In3Ga2P2Sb3 (R3m)

The starting structure is that of InSb (F-43m), with 2/5 of the Sb replaced by P and 2/5 of the In replaced by Ga in one ordered arrangement.

Method
Structure relaxed by r2SCAN in the program VASP. Relaxed separately: PBEsol (VASP) and the machine-learned potential PET-OMat-S.

Computing times, on virtual CPUs of a shared Intel Xeon server
Method | k-points | One run
r2SCAN (VASP) | 9×9×9 | 3.5 min on 8 CPUs
PBEsol (VASP) | 9×9×9 | 3.5 min on 4 CPUs
TASK (VASP) | 9×9×9 | 24 min on 6 CPUs
HSE06 (VASP) | 8×8×8 | 3.1 h on 16 CPUs
PET-OMat-S | n/a | under 1 s on 1 CPU
One run is the wall time to compute the 10-atom cell from scratch, at fixed geometry with those k-points, plus any analysis of its bands, orbitals and charges, which differs between methods. HSE06 (VASP) takes its exact exchange from every second k-point along each axis.

The formation energy's elemental references include orthorhombic P.

Structure
The crystal is trigonal (R3m). Its primitive cell in fractional coordinates:
a, b, c = 4.331, 4.331, 17.98 Å; α, β, γ = 90°, 96.92°, 120°
P 0.8937 0.9469 0.8406
P 0.1014 0.5507 0.6521
Ga 0.411 0.2055 0.6166
Ga 0.7972 0.3986 0.1958
In 0.989 0.9945 0.9834
In 0.1976 0.5988 0.7963
In 0.6028 0.8014 0.4042
Sb 0.3117 0.1559 0.4676
Sb 0.4972 0.7486 0.2458
Sb 0.6984 0.3492 0.0476

Stability
At 0 K, PET-OMat-S finds no imaginary vibration in a supercell of 40 atoms.

Properties
Property | Method and value
Formation energy (eV/atom) | r2SCAN gives −0.206, PBEsol gives −0.071, PET-OMat-S gives −0.100
Volume per atom (Å³) | r2SCAN gives 28.93, PBEsol gives 28.52, PET-OMat-S gives 29.97
Bulk modulus (GPa) | PET-OMat-S gives 44

It has no band gap in r2SCAN. It has none in HSE06 either.